Relaxed structures: Sn3As4

In Sn3As4, every Sn atom was replaced by Ge or Pb. Each began in the structure of Sn3As4, and the atoms and the lattice relaxed within its symmetry.

Sn3As4 (P-43m), relaxed in WC (GPAW):
{"group": "P-43m", "cell": {"a": 5.739}, "sites": [["As", "4e", 0.2085, 0.2085, 0.2085], ["Sn", "3c", 0, 0.5, 0.5]]}

Sn3As4 (P-43m), relaxed in mBEEF (VASP):
{"group": "P-43m", "cell": {"a": 5.842}, "sites": [["As", "4e", 0.2187, 0.2187, 0.2187], ["Sn", "3c", 0, 0.5, 0.5]]}

Ge3As4 (P-43m), relaxed in WC (GPAW):
{"group": "P-43m", "cell": {"a": 5.423}, "sites": [["As", "4e", 0.2148, 0.2148, 0.2148], ["Ge", "3c", 0, 0.5, 0.5]]}

Ge3As4 (P-43m), relaxed in mBEEF (VASP):
{"group": "P-43m", "cell": {"a": 5.423}, "sites": [["As", "4e", 0.2203, 0.2203, 0.2203], ["Ge", "3c", 0, 0.5, 0.5]]}

Pb3As4 (P-43m), relaxed in mBEEF (VASP):
{"group": "P-43m", "cell": {"a": 5.988}, "sites": [["As", "4e", 0.2158, 0.2158, 0.2158], ["Pb", "3c", 0, 0.5, 0.5]]}

Ge3As4 (P-43m), held on the lattice of Sn3As4, relaxed in mBEEF (VASP):
{"group": "P-43m", "cell": {"a": 5.843}, "sites": [["As", "4e", 0.2338, 0.2338, 0.2338], ["Ge", "3c", 0, 0.5, 0.5]]}
